Trigonal In6GaP2Sb5 from first principles

In6GaP2Sb5 was modelled from In6GaAs2Sb5 (R3m; itself made from InSb by substitution) by replacing As by P.

r2SCAN: meta-GGA DFT (VASP), gave the structure
PBEsol: plane-wave DFT (Quantum ESPRESSO), relaxed for itself
MACE-MPA-0: machine-learned potential, relaxed for itself

Computing times, on virtual CPUs of a shared Intel Xeon server
Method | k-points | One run
r2SCAN (VASP) | 8×8×8 | not given
PBEsol (Quantum ESPRESSO) | 8×8×8 | 11 min on 16 CPUs
OFR2 (VASP) | 8×8×8 | not given
HSE06 (VASP) | 4×4×4 | not given
MACE-MPA-0 | n/a | under 1 s on 1 CPU
One run is the wall time to compute the 14-atom cell from scratch, at fixed geometry with those k-points, plus any analysis of its bands, orbitals and charges, which differs between methods. Semilocal runs correct the energies, forces and stresses of HSE06 (VASP) for a coarse k-mesh, and a single run's time leaves them out.

The formation energy's elemental references include orthorhombic P.

The crystal is trigonal (R3m). Its primitive cell in fractional coordinates:
a, b, c = 4.468, 4.468, 25.733 Å; α, β, γ = 90°, 94.98°, 120°
Ga 0.8559 0.428 0.2839
P 0.2051 0.1026 0.3077
P 0.7943 0.3971 0.1914
In 0.0081 0.0041 0.0122
In 0.5741 0.287 0.8611
In 0.1399 0.5699 0.7098
In 0.7057 0.8529 0.5586
In 0.2717 0.1358 0.4075
In 0.4425 0.7212 0.1637
Sb 0.9346 0.9673 0.9019
Sb 0.5006 0.2503 0.7509
Sb 0.0665 0.5333 0.5998
Sb 0.6325 0.8163 0.4488
Sb 0.3685 0.6843 0.0528

Ga has 4 P at 2.37 to 2.65 Å.

Property | Method and value
Formation energy (eV/atom) | r2SCAN gives −0.204, PBEsol gives −0.055, MACE-MPA-0 gives −0.098
Volume per atom (Å³) | r2SCAN gives 31.62, PBEsol gives 31.02, MACE-MPA-0 gives 32.43
Bulk modulus (GPa) | MACE-MPA-0 gives 45

It has no band gap in r2SCAN. It has none in HSE06 either.

At 0 K, MACE-MPA-0 finds no imaginary vibration in a supercell of 56 atoms.